Crystal record: ScIn2N3 (Cc)

The starting structure is that of InN (P6_3mc), with 1/3 of the In replaced by Sc in one ordered arrangement.

The geometry is from PBE (VASP, 520 eV cutoff) under symmetry constraints. Single-point runs followed with r2SCAN+rVV10 (VASP). Values from the machine-learned potential MACE-MPA-0 follow a separate relaxation.

Computing times, on virtual CPUs of a shared server
Method | k-points | One run
PBE (VASP) | 5×5×4 | 3.8 min on 4 CPUs
r2SCAN+rVV10 (VASP) | 5×5×4 | 5.5 min on 12 CPUs
MACE-MPA-0 | n/a | 1 s on 1 CPU
One run is the wall time to compute the 12-atom cell from scratch, at fixed geometry with those k-points, plus any analysis of its bands, orbitals and charges, which differs between methods.

Property | Method and value
Band gap (eV) | PBE gives 1.25, r2SCAN+rVV10 gives 1.53
Formation energy (eV/atom) | PBE gives −0.483, MACE-MPA-0 gives −0.531
Volume per atom (Å³) | PBE gives 15.57, MACE-MPA-0 gives 15.59
Bulk modulus (GPa) | MACE-MPA-0 gives 114
Harmonic-mean electron mass (m_e) | PBE gives 0.271

In PBE the gap is direct; the valence edge is mainly N p; the conduction edge is mainly N s and In s.

At 0 K, MACE-MPA-0 finds no imaginary vibration at the zone centre.

The crystal is monoclinic (Cc). Its primitive cell in extended XYZ format, in Å:
12
Lattice="5.3403 -3.0864 -0.0157 5.3403 3.0864 -0.0157 -3.5769 0 5.6788" pbc="T T T"
N 7.963 -0.487 0.627
N -0.893 0.558 3.473
N 4.49 -0.482 0.715
N 6.175 0.487 3.466
N 0.896 -0.558 0.633
N 2.702 0.482 3.555
Sc 4.429 -0.512 2.836
Sc 6.217 0.512 -0.003
In 2.659 2.553 2.84
In -0.894 0.516 5.668
In 4.447 -2.553 0.001
In 0.894 -0.516 2.829

Sc has 4 N at 2.11 to 2.12 Å; In has 4 N at 2.18 to 2.20 Å.